Relaxed structures: CaCu9Cd2

The outermost plane of Cd on both faces of a (100) film of CaCu9Cd2 was replaced by Zn, Ag or Hg. The film has 24 atoms in its cell. They relaxed, at the in-plane lattice that an earlier step gave it.

A (100) film of CaCu9Cd2, about 8 Å thick, relaxed in PBEsol:
24
Lattice="8.2525 0 0 0 4.9965 0 0 0 20.5308" pbc="T T F"
Cu 7.756 2.498 6.776
Cu 5.69 1.214 6.851
Cu 5.69 3.783 6.851
Cd 3.144 0 7.128
Cu 1.69 2.498 7.692
Cu 4.064 2.498 8.078
Ca 8.236 0 8.223
Cu 6.468 2.498 8.811
Cd 5.112 0 9.268
Cu 2.649 1.229 9.619
Cu 2.649 3.768 9.619
Cu 0.493 2.498 9.954
Cu 4.62 2.498 10.576
Cu 6.775 1.229 10.912
Cu 6.775 3.768 10.912
Cd 0.986 0 11.263
Cu 2.342 2.498 11.719
Ca 4.11 0 12.308
Cu 8.19 2.498 12.453
Cu 5.816 2.498 12.839
Cd 7.27 0 13.403
Cu 1.564 1.214 13.68
Cu 1.564 3.783 13.68
Cu 3.63 2.498 13.755

A (100) film of CaCu9Cd2, about 8 Å thick, relaxed in r2SCAN:
24
Lattice="8.2525 0 0 0 4.9965 0 0 0 20.5308" pbc="T T F"
Cu 7.758 2.498 6.72
Cu 5.688 1.217 6.811
Cu 5.688 3.78 6.811
Cd 3.135 0 7.076
Cu 1.684 2.498 7.676
Cu 4.062 2.498 8.055
Ca 8.243 0 8.196
Cu 6.481 2.498 8.783
Cd 5.109 0 9.25
Cu 2.647 1.231 9.619
Cu 2.647 3.765 9.619
Cu 0.498 2.498 9.97
Cu 4.624 2.498 10.561
Cu 6.773 1.231 10.912
Cu 6.773 3.765 10.912
Cd 0.983 0 11.281
Cu 2.355 2.498 11.748
Ca 4.117 0 12.335
Cu 8.188 2.498 12.476
Cu 5.81 2.498 12.855
Cd 7.261 0 13.454
Cu 1.562 1.217 13.72
Cu 1.562 3.78 13.72
Cu 3.632 2.498 13.811

A (100) film of CaCu9Cd2, about 8 Å thick, with Zn for the outermost Cd, relaxed in PBEsol:
24
Lattice="8.2525 0 0 0 4.9965 0 0 0 19.9807" pbc="T T F"
Cu 7.712 2.498 6.521
Cu 5.645 1.204 6.607
Cu 5.645 3.793 6.607
Zn 3.287 0 7.109
Cu 1.669 2.498 7.405
Cu 4.031 2.498 7.782
Ca 0.019 0 7.914
Cu 6.444 2.498 8.562
Cd 5.148 0 9.037
Cu 2.653 1.227 9.308
Cu 2.653 3.77 9.308
Cu 0.484 2.498 9.668
Cu 4.61 2.498 10.313
Cu 6.779 1.227 10.673
Cu 6.779 3.77 10.673
Cd 1.022 0 10.943
Cu 2.318 2.498 11.419
Ca 4.145 0 12.066
Cu 8.157 2.498 12.198
Cu 5.795 2.498 12.576
Zn 7.413 0 12.872
Cu 1.518 1.204 13.373
Cu 1.518 3.793 13.373
Cu 3.586 2.498 13.46

A (100) film of CaCu9Cd2, about 8 Å thick, with Zn for the outermost Cd, relaxed in r2SCAN:
24
Lattice="8.2525 0 0 0 4.9965 0 0 0 19.9807" pbc="T T F"
Cu 7.709 2.498 6.467
Cu 5.637 1.205 6.572
Cu 5.637 3.791 6.572
Zn 3.282 0 7.087
Cu 1.665 2.498 7.383
Cu 4.027 2.498 7.761
Ca 0.03 0 7.884
Cu 6.458 2.498 8.536
Cd 5.15 0 9.026
Cu 2.652 1.23 9.305
Cu 2.652 3.767 9.305
Cu 0.489 2.498 9.682
Cu 4.615 2.498 10.298
Cu 6.778 1.23 10.676
Cu 6.778 3.767 10.676
Cd 1.024 0 10.955
Cu 2.332 2.498 11.444
Ca 4.157 0 12.097
Cu 8.153 2.498 12.219
Cu 5.791 2.498 12.597
Zn 7.409 0 12.894
Cu 1.511 1.205 13.408
Cu 1.511 3.791 13.408
Cu 3.582 2.498 13.513

A (100) film of CaCu9Cd2, about 8 Å thick, with Ag for the outermost Cd, relaxed in PBEsol:
24
Lattice="8.2525 0 0 0 4.9965 0 0 0 19.9807" pbc="T T F"
Cu 7.742 2.498 6.531
Cu 5.685 1.211 6.583
Cu 5.685 3.785 6.583
Ag 3.183 0 7
Cu 1.692 2.498 7.417
Cu 4.05 2.498 7.798
Ca 0.032 0 7.918
Cu 6.455 2.498 8.552
Cd 5.113 0 8.966
Cu 2.636 1.231 9.342
Cu 2.636 3.766 9.342
Cu 0.481 2.498 9.66
Cu 4.607 2.498 10.321
Cu 6.762 1.231 10.639
Cu 6.762 3.766 10.639
Cd 0.987 0 11.014
Cu 2.328 2.498 11.429
Ca 4.158 0 12.063
Cu 8.176 2.498 12.182
Cu 5.818 2.498 12.564
Ag 7.31 0 12.98
Cu 1.558 1.211 13.397
Cu 1.558 3.785 13.397
Cu 3.616 2.498 13.45

A (100) film of CaCu9Cd2, about 8 Å thick, with Ag for the outermost Cd, relaxed in r2SCAN:
24
Lattice="8.2525 0 0 0 4.9965 0 0 0 19.9807" pbc="T T F"
Cu 5.687 1.213 6.547
Cu 7.747 2.498 6.469
Cu 5.687 3.783 6.547
Ag 3.165 0 6.958
Cu 1.682 2.498 7.407
Cu 4.049 2.498 7.777
Ca 0.034 0 7.893
Cu 6.471 2.498 8.523
Cd 5.109 0 8.945
Cu 2.635 1.233 9.342
Cu 2.635 3.763 9.342
Cu 0.488 2.498 9.678
Cu 4.614 2.498 10.303
Cu 6.761 1.233 10.638
Cu 6.761 3.763 10.638
Cd 0.983 0 11.035
Cu 2.345 2.498 11.457
Ca 4.16 0 12.088
Cu 8.175 2.498 12.204
Cu 5.808 2.498 12.574
Ag 7.292 0 13.023
Cu 1.561 1.213 13.434
Cu 1.561 3.783 13.434
Cu 3.62 2.498 13.511

A (100) film of CaCu9Cd2, about 8 Å thick, with Hg for the outermost Cd, relaxed in PBEsol:
24
Lattice="8.2525 0 0 0 4.9965 0 0 0 19.9807" pbc="T T F"
Cu 7.746 2.498 6.495
Cu 5.678 1.214 6.565
Cu 5.678 3.783 6.565
Hg 3.11 0 6.847
Cu 1.693 2.498 7.408
Cu 4.07 2.498 7.817
Ca 0.007 0 7.918
Cu 6.465 2.498 8.522
Cd 5.119 0 8.999
Cu 2.66 1.235 9.364
Cu 2.66 3.762 9.364
Cu 0.5 2.498 9.664
Cu 4.626 2.498 10.316
Cu 6.786 1.235 10.617
Cu 6.786 3.762 10.617
Cd 0.993 0 10.982
Cu 2.339 2.498 11.459
Ca 4.134 0 12.062
Cu 8.197 2.498 12.164
Cu 5.819 2.498 12.573
Hg 7.237 0 13.134
Cu 1.552 1.214 13.415
Cu 1.552 3.783 13.415
Cu 3.62 2.498 13.486

A (100) film of CaCu9Cd2, about 8 Å thick, with Hg for the outermost Cd, relaxed in r2SCAN:
24
Lattice="8.2525 0 0 0 4.9965 0 0 0 19.9807" pbc="T T F"
Cu 7.747 2.498 6.437
Cu 5.675 1.217 6.524
Cu 5.675 3.78 6.524
Hg 3.094 0 6.777
Cu 1.686 2.498 7.394
Cu 4.07 2.498 7.801
Ca 0.017 0 7.889
Cu 6.48 2.498 8.489
Cd 5.115 0 8.98
Cu 2.661 1.238 9.37
Cu 2.661 3.759 9.37
Cu 0.507 2.498 9.676
Cu 4.633 2.498 10.305
Cu 6.788 1.238 10.61
Cu 6.788 3.759 10.61
Cd 0.989 0 11.001
Cu 2.353 2.498 11.492
Ca 4.143 0 12.092
Cu 8.197 2.498 12.18
Cu 5.812 2.498 12.586
Hg 7.22 0 13.204
Cu 1.549 1.217 13.456
Cu 3.62 2.498 13.543
Cu 1.549 3.78 13.456
